Relaxed structures: SrAl2TiO6

In SrAl2TiO6, every Sr atom was replaced by Ca or Ba. Each began in the structure of SrAl2TiO6, and the atoms and the lattice relaxed within its symmetry.

CaAl2TiO6 (R32), unstable to distortion according to a learned potential, relaxed in PBE (VASP):
{"group": "R32", "cell": {"a": 5.18, "c": 12.845}, "sites": [["Al", "6c", 0, 0, 0.2444], ["Ca", "3b", 0, 0, 0.5], ["O", "9d", 0, 0.3674, 0], ["O", "9e", 0, 0.5749, 0.5], ["Ti", "3a", 0, 0, 0]]}

CaAl2TiO6 (R32), unstable to distortion according to a learned potential, relaxed in PBEsol (Quantum ESPRESSO):
{"group": "R32", "cell": {"a": 5.135, "c": 12.661}, "sites": [["Al", "6c", 0, 0, 0.2453], ["Ca", "3b", 0, 0, 0.5], ["O", "9d", 0, 0.3679, 0], ["O", "9e", 0, 0.576, 0.5], ["Ti", "3a", 0, 0, 0]]}

BaAl2TiO6 (R32), unstable to distortion according to a learned potential, relaxed in PBE (VASP):
{"group": "R32", "cell": {"a": 5.331, "c": 13.5}, "sites": [["Al", "6c", 0, 0, 0.2407], ["Ba", "3b", 0, 0, 0.5], ["O", "9d", 0, 0.3576, 0], ["O", "9e", 0, 0.5361, 0.5], ["Ti", "3a", 0, 0, 0]]}
